Relaxed structures: Sc6AlN7

In Sc6AlN7, every Al atom was replaced by Ga or In. Each began in the structure of Sc6AlN7, and the atoms and the lattice relaxed within its symmetry.

Sc6AlN7 (Immm), relaxed in HISS:
{"group": "Immm", "cell": {"a": 3.12, "b": 4.45, "c": 21.848}, "sites": [["Al", "2c", 0, 0, 0.5], ["N", "2b", 0, 0.5, 0.5], ["N", "4j", 0, 0.5, 0.0656], ["N", "4j", 0, 0.5, 0.2129], ["N", "4j", 0, 0.5, 0.3582], ["Sc", "4i", 0, 0, 0.0688], ["Sc", "4i", 0, 0, 0.2138], ["Sc", "4i", 0, 0, 0.3598]]}

Sc6GaN7 (Immm), relaxed in HSE06:
{"group": "Immm", "cell": {"a": 3.148, "b": 4.477, "c": 21.95}, "sites": [["Ga", "2c", 0, 0, 0.5], ["N", "2b", 0, 0.5, 0.5], ["N", "4j", 0, 0.5, 0.0683], ["N", "4j", 0, 0.5, 0.2134], ["N", "4j", 0, 0.5, 0.3581], ["Sc", "4i", 0, 0, 0.0693], ["Sc", "4i", 0, 0, 0.2139], ["Sc", "4i", 0, 0, 0.359]]}

Sc6GaN7 (Immm), relaxed in r2SCAN:
{"group": "Immm", "cell": {"a": 3.155, "b": 4.488, "c": 21.993}, "sites": [["Ga", "2c", 0, 0, 0.5], ["N", "2b", 0, 0.5, 0.5], ["N", "4j", 0, 0.5, 0.0682], ["N", "4j", 0, 0.5, 0.2133], ["N", "4j", 0, 0.5, 0.3581], ["Sc", "4i", 0, 0, 0.0693], ["Sc", "4i", 0, 0, 0.2139], ["Sc", "4i", 0, 0, 0.359]]}

Sc6InN7 (Immm), relaxed in HSE06:
{"group": "Immm", "cell": {"a": 3.194, "b": 4.513, "c": 22.301}, "sites": [["In", "2c", 0, 0, 0.5], ["N", "2b", 0, 0.5, 0.5], ["N", "4j", 0, 0.5, 0.0751], ["N", "4j", 0, 0.5, 0.2151], ["N", "4j", 0, 0.5, 0.3573], ["Sc", "4i", 0, 0, 0.0722], ["Sc", "4i", 0, 0, 0.2146], ["Sc", "4i", 0, 0, 0.3566]]}

Sc6InN7 (Immm), relaxed in PBEsol:
{"group": "Immm", "cell": {"a": 3.183, "b": 4.494, "c": 22.214}, "sites": [["In", "2c", 0, 0, 0.5], ["N", "2b", 0, 0.5, 0.5], ["N", "4j", 0, 0.5, 0.0758], ["N", "4j", 0, 0.5, 0.2153], ["N", "4j", 0, 0.5, 0.3573], ["Sc", "4i", 0, 0, 0.0724], ["Sc", "4i", 0, 0, 0.2146], ["Sc", "4i", 0, 0, 0.3564]]}

Sc6InN7 (Immm), relaxed in r2SCAN:
{"group": "Immm", "cell": {"a": 3.202, "b": 4.523, "c": 22.354}, "sites": [["In", "2c", 0, 0, 0.5], ["N", "2b", 0, 0.5, 0.5], ["N", "4j", 0, 0.5, 0.0752], ["N", "4j", 0, 0.5, 0.2151], ["N", "4j", 0, 0.5, 0.3573], ["Sc", "4i", 0, 0, 0.0722], ["Sc", "4i", 0, 0, 0.2146], ["Sc", "4i", 0, 0, 0.3565]]}

Sc6InN7 (Immm), relaxed in HISS:
{"group": "Immm", "cell": {"a": 3.185, "b": 4.501, "c": 22.244}, "sites": [["In", "2c", 0, 0, 0.5], ["N", "2b", 0, 0.5, 0.5], ["N", "4j", 0, 0.5, 0.0746], ["N", "4j", 0, 0.5, 0.215], ["N", "4j", 0, 0.5, 0.3574], ["Sc", "4i", 0, 0, 0.072], ["Sc", "4i", 0, 0, 0.2145], ["Sc", "4i", 0, 0, 0.3567]]}
